Relaxed structures: HfNbO4

Films of HfNbO4 with (001) faces were cut to different thicknesses. Each has the bulk's composition, and bare surfaces. The in-plane lattice was held at the bulk's, and all atoms relaxed.

The (001) surface of HfNbO4 (I41/a), 5.2 Å film, relaxed in PBE:
12
Lattice="5.0896 0 0 0 5.0896 0 0 0 17.5618" pbc="T T F"
O 3.902 1.414 6.577
O 1.188 3.676 6.577
Nb 0 0 7.197
Hf 2.545 2.545 7.591
O 1.383 0.944 8.172
O 3.707 4.146 8.172
O 3.707 1.601 9.39
O 1.383 3.488 9.39
Hf 2.545 0 9.971
Nb 0 2.545 10.365
O 1.188 1.131 10.985
O 3.902 3.959 10.985

The (001) surface of HfNbO4 (I41/a), 7.8 Å film, relaxed in PBE:
18
Lattice="5.0896 0 0 0 5.0896 0 0 0 20.1721" pbc="T T F"
O 3.864 1.325 6.502
O 1.226 3.765 6.502
Nb 0 0 7.207
Hf 2.545 2.545 7.505
O 1.277 1.06 8.226
O 3.812 4.03 8.226
O 3.635 1.542 9.233
O 1.454 3.548 9.233
Hf 2.545 0 10.086
Nb 0 2.545 10.086
O 1.003 1.091 10.939
O 4.087 3.999 10.939
O 3.605 1.268 11.946
O 1.485 3.822 11.946
Hf 0 0 12.667
Nb 2.545 2.545 12.965
O 1.22 1.319 13.67
O 3.87 3.77 13.67

The (001) surface of HfNbO4 (I41/a), 10.4 Å film, relaxed in PBE:
24
Lattice="5.0896 0 0 0 5.0896 0 0 0 22.7825" pbc="T T F"
O 3.932 1.347 6.371
O 1.158 3.742 6.371
Nb 0 0 7.144
Hf 2.545 2.545 7.35
O 1.446 0.973 7.967
O 3.644 4.116 7.967
O 3.92 1.528 9.11
O 1.17 3.561 9.11
Hf 2.545 0 9.613
Nb 0 2.545 10.508
O 1.673 1.291 10.858
O 3.417 3.799 10.858
O 4.217 1.291 11.924
O 0.872 3.799 11.924
Nb 2.545 2.545 12.274
Hf 0 0 13.17
O 1.375 1.528 13.672
O 3.714 3.561 13.672
O 3.99 0.973 14.815
O 1.099 4.116 14.815
Hf 0 2.545 15.433
Nb 2.545 0 15.639
O 1.387 1.347 16.412
O 3.703 3.742 16.412
